Crystal record: AuAg3In2 (P-6m2)

This crystal was modelled from AuCu3In2 (P-6m2; itself made from Cu2In by substitution) by replacing Cu by Ag.

How was it computed?
PBEsol: plane-wave DFT (VASP), gave the structure
MACE-MPA-0: machine-learned potential, relaxed for itself

Computing times, on virtual CPUs of a shared server
Method | k-points | One run
PBEsol (VASP) | 10×10×7 | not given
r2SCAN (GPAW) | 10×10×7 | 4.6 min on 4 CPUs
MACE-MPA-0 | n/a | under 1 s on 1 CPU
One run is the wall time to compute the 6-atom cell from scratch, at fixed geometry with those k-points, plus any analysis of its bands, orbitals and charges, which differs between methods.

A machine-learned potential finds that this structure, once disturbed, distorts and gains at least 13 meV per atom. The density of states is a broadened average over interpolated bands, and can be 20% or more from the value at the Fermi level itself.

Where are the atoms?
The crystal is hexagonal (P-6m2). Its primitive cell in extended XYZ format, in Å:
6
Lattice="4.7283 0 0 -2.3641 4.0948 0 0 0 5.734" pbc="T T T"
Ag 2.364 1.365 4.316
Ag 2.364 1.365 1.418
Ag 0 2.73 0
In 0 2.73 2.867
In 0 0 0
Au 0 0 2.867

What does the calculation predict?
Method | Formation energy (eV/atom) | Volume per atom (Å³) | Bulk modulus (GPa) | Density of states at E_F (states/eV per atom)
PBEsol | −0.084 | 18.50 | n/a | 0.23
MACE-MPA-0 | −0.070 | 19.78 | 71 | n/a

It has no band gap in PBEsol.

What is known of its stability?
At 0 K, MACE-MPA-0 finds a vibration that is very soft or unstable.